Relaxed structures: AuCuO2

In AuCuO2, every Au atom was replaced by Ga or Lu. Each began in the structure of AuCuO2, and the atoms and the lattice relaxed within its symmetry.

AuCuO2 (R-3m), unstable to distortion according to a learned potential, relaxed in r2SCAN (our DFT code):
{"group": "R-3m", "cell": {"a": 3.492, "c": 16.127}, "sites": [["Au", "3a", 0, 0, 0], ["Cu", "3b", 0, 0, 0.5], ["O", "6c", 0, 0, 0.3894]]}

AuCuO2 (R-3m), unstable to distortion according to a learned potential, relaxed in optPBE-vdW (VASP):
{"group": "R-3m", "cell": {"a": 3.535, "c": 16.501}, "sites": [["Au", "3a", 0, 0, 0], ["Cu", "3b", 0, 0, 0.5], ["O", "6c", 0, 0, 0.3898]]}

GaCuO2 (R-3m), relaxed in r2SCAN (our DFT code):
{"group": "R-3m", "cell": {"a": 2.966, "c": 17.148}, "sites": [["Cu", "3b", 0, 0, 0.5], ["Ga", "3a", 0, 0, 0], ["O", "6c", 0, 0, 0.3921]]}

GaCuO2 (R-3m), relaxed in optPBE-vdW (VASP):
{"group": "R-3m", "cell": {"a": 3.022, "c": 17.42}, "sites": [["Cu", "3b", 0, 0, 0.5], ["Ga", "3a", 0, 0, 0], ["O", "6c", 0, 0, 0.392]]}

LuCuO2 (R-3m), relaxed in PBEsol (our DFT code):
{"group": "R-3m", "cell": {"a": 3.416, "c": 16.974}, "sites": [["Cu", "3b", 0, 0, 0.5], ["Lu", "3a", 0, 0, 0], ["O", "6c", 0, 0, 0.3936]]}

LuCuO2 (R-3m), relaxed in optPBE-vdW (VASP):
{"group": "R-3m", "cell": {"a": 3.463, "c": 17.354}, "sites": [["Cu", "3b", 0, 0, 0.5], ["Lu", "3a", 0, 0, 0], ["O", "6c", 0, 0, 0.3935]]}

GaCuO2 (R-3m), held on the lattice of AuCuO2, relaxed in r2SCAN (our DFT code):
{"group": "R-3m", "cell": {"a": 3.492, "c": 16.13}, "sites": [["Cu", "3b", 0, 0, 0.5], ["Ga", "3a", 0, 0, 0], ["O", "6c", 0, 0, 0.3866]]}

GaCuO2 (R-3m), held on the lattice of AuCuO2, relaxed in PBEsol (our DFT code):
{"group": "R-3m", "cell": {"a": 3.479, "c": 16.039}, "sites": [["Cu", "3b", 0, 0, 0.5], ["Ga", "3a", 0, 0, 0], ["O", "6c", 0, 0, 0.3868]]}

GaCuO2 (R-3m), held on the lattice of AuCuO2, relaxed in optPBE-vdW (VASP):
{"group": "R-3m", "cell": {"a": 3.535, "c": 16.501}, "sites": [["Cu", "3b", 0, 0, 0.5], ["Ga", "3a", 0, 0, 0], ["O", "6c", 0, 0, 0.3873]]}
